Relaxed structures: GdTaO4

In GdTaO4, every Ta atom was replaced by V, Nb or Sb. Each began in the structure of GdTaO4, and the atoms and the lattice relaxed within its symmetry.

GdTaO4 (P2/c), spin-polarized, relaxed in r2SCANh:
{"group": "P2/c", "cell": {"a": 5.161, "b": 5.506, "c": 5.347, "beta": 96.66}, "sites": [["Gd", "2e", 0, 0.234, 0.75], ["O", "4g", 0.2537, 0.0882, 0.1043], ["O", "4g", 0.2718, 0.437, 0.4924], ["Ta", "2f", 0.5, 0.3089, 0.25]]}

GdVO4 (P4/nbm), spin-polarized, relaxed in r2SCAN:
{"group": "P4/nbm", "origin": 2, "cell": {"a": 5.522, "c": 4.752}, "sites": [["Gd", "2a", 0.25, 0.25, 0], ["O", "8m", 0.0815, 0.5815, 0.264], ["V", "2d", 0.25, 0.75, 0.5]]}

GdVO4 (P4/nbm), spin-polarized, relaxed in r2SCANh:
{"group": "P4/nbm", "origin": 2, "cell": {"a": 5.518, "c": 4.737}, "sites": [["Gd", "2a", 0.25, 0.25, 0], ["O", "8m", 0.0822, 0.5822, 0.2646], ["V", "2d", 0.25, 0.75, 0.5]]}

GdVO4 (P4/nbm), spin-polarized, relaxed in HSE06:
{"group": "P4/nbm", "origin": 2, "cell": {"a": 5.535, "c": 4.734}, "sites": [["Gd", "2a", 0.25, 0.25, 0], ["O", "8m", 0.0832, 0.5832, 0.2652], ["V", "2d", 0.25, 0.75, 0.5]]}

GdNbO4 (P2/c), spin-polarized, relaxed in r2SCANh:
{"group": "P2/c", "cell": {"a": 5.146, "b": 5.487, "c": 5.353, "beta": 95.87}, "sites": [["Gd", "2e", 0, 0.2403, 0.75], ["Nb", "2f", 0.5, 0.3005, 0.25], ["O", "4g", 0.2559, 0.0845, 0.1], ["O", "4g", 0.2675, 0.4395, 0.4816]]}

GdNbO4 (P2/c), spin-polarized, relaxed in HSE06:
{"group": "P2/c", "cell": {"a": 5.149, "b": 5.506, "c": 5.35, "beta": 96.13}, "sites": [["Gd", "2e", 0, 0.2396, 0.75], ["Nb", "2f", 0.5, 0.3034, 0.25], ["O", "4g", 0.2555, 0.088, 0.1025], ["O", "4g", 0.269, 0.4384, 0.4847]]}

GdSbO4 (P2/c), spin-polarized, relaxed in r2SCANh:
{"group": "P2/c", "cell": {"a": 5.197, "b": 5.579, "c": 5.357, "beta": 97.32}, "sites": [["Gd", "2e", 0, 0.2138, 0.75], ["O", "4g", 0.248, 0.0996, 0.1092], ["O", "4g", 0.2818, 0.427, 0.5203], ["Sb", "2f", 0.5, 0.3265, 0.25]]}

GdVO4 (P2/c), held on the lattice of GdTaO4, spin-polarized, relaxed in r2SCAN:
{"group": "P2/c", "cell": {"a": 5.166, "b": 5.515, "c": 5.356, "beta": 96.67}, "sites": [["Gd", "2e", 0, 0.26, 0.75], ["O", "4g", 0.2692, 0.4237, 0.4537], ["O", "4g", 0.2761, 0.1023, 0.0958], ["V", "2f", 0.5, 0.293, 0.25]]}

GdVO4 (P2/c), held on the lattice of GdTaO4, spin-polarized, relaxed in r2SCANh:
{"group": "P2/c", "cell": {"a": 5.161, "b": 5.507, "c": 5.348, "beta": 96.65}, "sites": [["Gd", "2e", 0, 0.2607, 0.75], ["O", "4g", 0.2695, 0.4229, 0.4513], ["O", "4g", 0.2778, 0.1026, 0.0948], ["V", "2f", 0.5, 0.2918, 0.25]]}

GdVO4 (P2/c), held on the lattice of GdTaO4, spin-polarized, relaxed in HSE06:
{"group": "P2/c", "cell": {"a": 5.168, "b": 5.532, "c": 5.349, "beta": 96.74}, "sites": [["Gd", "2e", 0, 0.2652, 0.75], ["O", "4g", 0.2691, 0.4215, 0.4493], ["O", "4g", 0.2805, 0.1057, 0.0924], ["V", "2f", 0.5, 0.2913, 0.25]]}
